Computed properties of ReVS4 (P-6m2)

ReVS4 was derived from WVS4 (P-6m2; itself made from WS2 by substitution) by replacing W by Re.

Method
PBE+D3(BJ): plane-wave DFT (VASP), gave the structure

Computing times, on virtual CPUs of a shared server
Method | k-points | One run
PBE+D3(BJ) (VASP) | 13×13×3 | not given
MS2 (GPAW) | 13×13×3 | 4.9 min on 2 CPUs
One run is the wall time to compute the 6-atom cell from scratch, at fixed geometry with those k-points, plus any analysis of its bands, orbitals and charges, which differs between methods.

The density of states is a broadened average over interpolated bands, and can be 20% or more from the value at the Fermi level itself. The formation energy's elemental references include the S8 molecule.

Structure
The crystal is hexagonal (P-6m2). Its primitive cell in fractional coordinates:
a, b, c = 3.132, 3.132, 11.423 Å; α, β, γ = 90°, 90°, 120°
S 0 0 0.3713
S 0.3333 0.6667 0.8626
S 0 0 0.6287
S 0.3333 0.6667 0.1374
V 0.3333 0.6667 0.5
Re 0 0 0

Properties
Method | Formation energy (eV/atom) | Volume per atom (Å³) | Density of states at E_F (states/eV per atom)
PBE+D3(BJ) | −0.714 | 16.17 | 0.90

It has no band gap in PBE+D3(BJ), and the states at the Fermi level are mainly Re d and V d. Local-orbital LDA in the program SIESTA disagrees on the formation energy, giving −0.901 eV/atom.